Relaxed structures: AgBiSe2

Biaxial strain was applied to AgBiSe2 in the (11-20) plane. Positive strain is tensile. The atoms and the rest of the lattice relaxed, so that the only stress is the imposed one.

AgBiSe2 (R-3m), -2.4% biaxial strain in the (11-20) plane, relaxed in PBE (VASP):
{"group": "C2/m", "cell": {"a": 7.097, "b": 4.304, "c": 6.881, "beta": 110.11}, "sites": [["Ag", "2a", 0, 0, 0], ["Bi", "2d", 0, 0.5, 0.5], ["Se", "4i", 0.2497, 0.5, 0.2343]]}

AgBiSe2 (R-3m), -1.2% biaxial strain in the (11-20) plane, relaxed in PBE (VASP):
{"group": "C2/m", "cell": {"a": 7.184, "b": 4.249, "c": 6.966, "beta": 110.11}, "sites": [["Ag", "2a", 0, 0, 0], ["Bi", "2d", 0, 0.5, 0.5], ["Se", "4i", 0.2476, 0.5, 0.2354]]}

AgBiSe2 (R-3m), +1.2% biaxial strain in the (11-20) plane, relaxed in PBE (VASP):
{"group": "C2/m", "cell": {"a": 7.358, "b": 4.15, "c": 7.135, "beta": 110.11}, "sites": [["Ag", "2a", 0, 0, 0], ["Bi", "2d", 0, 0.5, 0.5], ["Se", "4i", 0.2434, 0.5, 0.2382]]}

AgBiSe2 (R-3m), +2.4% biaxial strain in the (11-20) plane, relaxed in PBE (VASP):
{"group": "C2/m", "cell": {"a": 7.446, "b": 4.105, "c": 7.219, "beta": 110.11}, "sites": [["Ag", "2a", 0, 0, 0], ["Bi", "2d", 0, 0.5, 0.5], ["Se", "4i", 0.2411, 0.5, 0.2399]]}

AgBiSe2 (R-3m), +2.4% biaxial strain in the (11-20) plane, other dimensions held, relaxed in PBE (VASP):
{"group": "C2/m", "cell": {"a": 7.446, "b": 4.198, "c": 7.219, "beta": 110.11}, "sites": [["Ag", "2a", 0, 0, 0], ["Bi", "2d", 0, 0.5, 0.5], ["Se", "4i", 0.2441, 0.5, 0.2412]]}
